Crystal record: BiSbAsPO10 (P1)

BiSbAsPO10 was modelled from BiSbAs2O10 (P-1; itself made from SbPO5 by substitution) by replacing 50% of the As by P in an ordered pattern.

Structure relaxed by PBE in the program GPAW. Also run on that structure: the hybrid HSE06 (VASP). Relaxed separately: the machine-learned potential MACE-MPA-0.

Computing times, on virtual CPUs of a shared server
Method | k-points | One run
PBE (GPAW) | 5×5×4 | 3.1 min on 8 CPUs
r2SCAN (VASP) | 5×5×4 | not given
HSE06 (VASP) | 3×3×2 | not given
MACE-MPA-0 | n/a | under 1 s on 1 CPU
One run is the wall time to compute the 14-atom cell from scratch, at fixed geometry with those k-points, plus any analysis of its bands, orbitals and charges, which differs between methods.

Spin-orbit coupling is left out of the properties listed below, though the crystal holds Bi. The formation energy's elemental references include orthorhombic P.

The crystal is triclinic (P1). Its primitive cell in extended XYZ format, in Å:
14
Lattice="1.1598 1.7358 5.0255 -5.6593 0.0294 0.0578 2.2102 -6.9899 -0.0422" pbc="T T T"
O -1.6 -5.248 3.089
O -0.643 -3.665 1.33
O -0.763 0.146 1.855
O -1.737 -1.71 3.707
O -4.446 -1.438 0.461
O 2.165 -3.765 4.563
O -3.166 -3.789 1.71
O -1.894 -5.747 0.587
O 1.024 -1.505 3.299
O -0.403 0.59 4.587
P -1.832 -4.61 1.675
As -0.459 -0.628 3.359
Sb -2.272 -5.196 5.029
Bi 1.108 -3.502 0.015

At 0 K, MACE-MPA-0 finds no imaginary vibration in a supercell of 56 atoms. Its PBE energy of mixing from BiSbAs2O10 and BiSbP2O10 in the P-1 structure is +6 meV/atom.

Band gap (eV): PBE gives 1.29, HSE06 gives 2.59
Formation energy (eV/atom): PBE gives −1.290, MACE-MPA-0 gives −1.515
Volume per atom (Å³): PBE gives 14.20, MACE-MPA-0 gives 14.20
Bulk modulus (GPa): MACE-MPA-0 gives 59

In PBE the gap is direct; the valence edge is mainly O p. In VASP, PBE gives a band gap of 1.18 eV.